Relaxed structures: Mg4Zn4S5Se3

Biaxial strain was applied to Mg4Zn4S5Se3 in the (0001) plane. Positive strain is tensile. Indices refer to the conventional cell of the ordered crystal (R3m). The atoms and the rest of the lattice relaxed, so that the only stress is the imposed one.

Mg4Zn4S5Se3 (R3m), -1% biaxial strain in the (0001) plane, relaxed in PBEsol (VASP):
{"group": "R3m", "cell": {"a": 3.913, "c": 78.785}, "sites": [["Mg", "3a", 0, 0, 0.4973], ["Mg", "3a", 0, 0, 0.5852], ["Mg", "3a", 0, 0, 0.7501], ["Mg", "3a", 0, 0, 0.8766], ["S", "3a", 0, 0, 0.0303], ["S", "3a", 0, 0, 0.1532], ["S", "3a", 0, 0, 0.325], ["S", "3a", 0, 0, 0.7812], ["S", "3a", 0, 0, 0.9075], ["Se", "3a", 0, 0, 0.4035], ["Se", "3a", 0, 0, 0.5298], ["Se", "3a", 0, 0, 0.6177], ["Zn", "3a", 0, 0, 0.0008], ["Zn", "3a", 0, 0, 0.1237], ["Zn", "3a", 0, 0, 0.2956], ["Zn", "3a", 0, 0, 0.3726]]}

Mg4Zn4S5Se3 (R3m), -2% biaxial strain in the (0001) plane, relaxed in PBEsol (VASP):
{"group": "R3m", "cell": {"a": 3.874, "c": 79.351}, "sites": [["Mg", "3a", 0, 0, 0.4974], ["Mg", "3a", 0, 0, 0.5853], ["Mg", "3a", 0, 0, 0.7502], ["Mg", "3a", 0, 0, 0.8767], ["S", "3a", 0, 0, 0.0302], ["S", "3a", 0, 0, 0.153], ["S", "3a", 0, 0, 0.3249], ["S", "3a", 0, 0, 0.781], ["S", "3a", 0, 0, 0.9074], ["Se", "3a", 0, 0, 0.4033], ["Se", "3a", 0, 0, 0.5296], ["Se", "3a", 0, 0, 0.6177], ["Zn", "3a", 0, 0, 0.0009], ["Zn", "3a", 0, 0, 0.1238], ["Zn", "3a", 0, 0, 0.2958], ["Zn", "3a", 0, 0, 0.3727]]}

Mg4Zn4S5Se3 (R3m), -3% biaxial strain in the (0001) plane, relaxed in PBEsol (VASP):
{"group": "R3m", "cell": {"a": 3.834, "c": 79.914}, "sites": [["Mg", "3a", 0, 0, 0.1232], ["Mg", "3a", 0, 0, 0.2497], ["Mg", "3a", 0, 0, 0.4145], ["Mg", "3a", 0, 0, 0.5024], ["S", "3a", 0, 0, 0.0927], ["S", "3a", 0, 0, 0.2191], ["S", "3a", 0, 0, 0.6752], ["S", "3a", 0, 0, 0.8472], ["S", "3a", 0, 0, 0.9699], ["Se", "3a", 0, 0, 0.3824], ["Se", "3a", 0, 0, 0.4705], ["Se", "3a", 0, 0, 0.5969], ["Zn", "3a", 0, 0, 0.6272], ["Zn", "3a", 0, 0, 0.704], ["Zn", "3a", 0, 0, 0.8761], ["Zn", "3a", 0, 0, 0.999]]}

Mg4Zn4S5Se3 (R3m), -3% biaxial strain in the (0001) plane, other dimensions held, relaxed in PBEsol (VASP):
{"group": "R3m", "cell": {"a": 3.834, "c": 78.217}, "sites": [["Mg", "3a", 0, 0, 0.1233], ["Mg", "3a", 0, 0, 0.2497], ["Mg", "3a", 0, 0, 0.4147], ["Mg", "3a", 0, 0, 0.5025], ["S", "3a", 0, 0, 0.0926], ["S", "3a", 0, 0, 0.2189], ["S", "3a", 0, 0, 0.6751], ["S", "3a", 0, 0, 0.847], ["S", "3a", 0, 0, 0.9698], ["Se", "3a", 0, 0, 0.3824], ["Se", "3a", 0, 0, 0.4704], ["Se", "3a", 0, 0, 0.5967], ["Zn", "3a", 0, 0, 0.6274], ["Zn", "3a", 0, 0, 0.7042], ["Zn", "3a", 0, 0, 0.8763], ["Zn", "3a", 0, 0, 0.9992]]}
